Relaxed structures: Sn2Si3

One point defect at a time was put into Sn2Si3: Si vacancy (site 1 of 6); Sn-on-Si antisite (site 6 of 6); O interstitial. The perfect cell has 30 atoms. Its lattice was held, and the atoms relaxed.

Sn2Si3 (Cm), relaxed in PBEsol (VASP):
{"group": "Cm", "cell": {"a": 7.147, "b": 4.126, "c": 17.271, "beta": 97.93}, "sites": [["Si", "2a", 0.098, 0, 0.2942], ["Si", "2a", 0.1435, 0, 0.4307], ["Si", "2a", 0.196, 0.5, 0.0881], ["Si", "2a", 0.3044, 0, 0.9131], ["Si", "2a", 0.3503, 0, 0.0508], ["Si", "2a", 0.4588, 0.5, 0.8761], ["Sn", "2a", 0.0493, 0.5, 0.6478], ["Sn", "2a", 0.2467, 0.5, 0.2401], ["Sn", "2a", 0.4083, 0.5, 0.7248], ["Sn", "2a", 0.4947, 0, 0.4843]]}

A neutral Si vacancy (site 1 of 6) in Sn2Si3 (Cm), 30-atom cell, relaxed in PBEsol (VASP):
29
Lattice="-6.1895 -3.5735 0 6.1895 -3.5735 0 2.0632 1.1912 17.1064" pbc="T T T"
Si -0.001 -4.762 0.714
Si -2.061 -1.193 0.714
Si 2.065 -1.19 0.714
Si -4.126 -2.382 1.409
Si 0.002 -2.381 1.428
Si 4.127 -2.382 1.409
Sn -4.123 -2.385 4.031
Sn 4.126 -2.378 4.031
Sn -0.004 -2.385 4.063
Si -2.076 -3.581 5.014
Si 2.076 -3.58 5.001
Si 6.19 -3.559 5.001
Si -2.06 -3.572 7.36
Si 2.056 -3.57 7.35
Si -0.001 -0.008 7.35
Sn 0.001 -4.761 8.33
Sn -2.06 -1.192 8.33
Sn 2.056 -1.195 8.333
Sn -0.003 -4.19 11.174
Sn -1.567 -1.481 11.174
Sn 1.564 -1.479 11.18
Sn 2.062 -5.954 12.176
Sn 4.127 -2.385 12.176
Sn 0.001 -2.382 14.377
Si 2.064 -5.954 14.798
Si 4.128 -2.382 14.798
Si -2.152 -3.625 15.445
Si 2.153 -3.623 15.446
Si 6.192 -3.471 15.446

A neutral Sn-on-Si antisite (site 6 of 6) in Sn2Si3 (Cm), 30-atom cell, relaxed in PBEsol (VASP):
30
Lattice="-6.1895 -3.5735 0 6.1895 -3.5735 0 2.0632 1.1912 17.1064" pbc="T T T"
Si 0.001 -4.929 0.809
Si -3.986 -4.684 0.806
Si 3.984 -4.682 0.809
Si -4.126 -2.384 1.507
Sn 0 -2.382 1.5
Si 4.125 -2.381 1.507
Sn -4.126 -2.385 4.112
Sn 4.124 -2.381 4.112
Sn 0.003 -2.381 4.271
Si -2.082 -3.585 5.073
Si 2.087 -3.591 5.073
Si 6.186 -3.544 5.073
Si -2.071 -3.578 7.401
Si 2.08 -3.592 7.4
Si 6.182 -3.55 7.4
Sn 0.001 -4.751 8.32
Sn -2.051 -1.197 8.32
Sn 2.052 -1.198 8.271
Sn 2.056 -1.195 11.043
Sn -0.001 -4.757 11.106
Sn -2.056 -1.196 11.106
Sn -4.127 -2.408 12.378
Sn 0.023 -2.369 12.397
Sn 4.103 -2.37 12.378
Si -4.127 -2.399 14.954
Si 0.014 -2.374 14.967
Si 4.112 -2.375 14.954
Si -2.041 -3.561 15.571
Si 2.064 -3.602 15.573
Si 6.165 -3.558 15.573

A neutral O interstitial in Sn2Si3 (Cm), 30-atom cell, relaxed in PBEsol (VASP):
31
Lattice="-6.1895 -3.5735 0 6.1895 -3.5735 0 2.0632 1.1912 17.1064" pbc="T T T"
Si 0.05 -4.744 0.889
Si 4.169 -4.731 0.889
Si 2.159 -1.136 0.87
Si 0.087 -2.332 1.457
Si 2.112 -5.916 1.584
Si 4.185 -2.36 1.584
Sn 0.201 -2.267 4.021
Sn 2.176 -5.874 4.188
Sn 4.254 -2.326 4.188
Si -1.837 -3.443 4.895
Si 2.16 -3.483 5.107
Si 0.126 0.039 5.107
O 2.69 -0.829 7.062
Si -2.094 -3.591 7.191
Si 1.772 -3.74 7.398
Si -0.289 -0.169 7.398
Sn -0.221 -4.978 8.366
Sn 3.831 -4.849 8.366
Sn 1.504 -1.514 8.63
Sn -2.664 -3.92 10.329
Sn 0.052 -4.717 11.234
Sn -1.996 -1.17 11.234
Sn 0.564 -2.057 12.278
Sn -4.32 -2.895 12.5
Sn 3.586 -2.294 12.5
Si 0.08 -2.336 14.887
Si -4.051 -2.356 15.032
Si 4.187 -2.33 15.032
Si -1.959 -3.513 15.628
Si 2.112 -3.525 15.644
Si 0.067 0.018 15.644
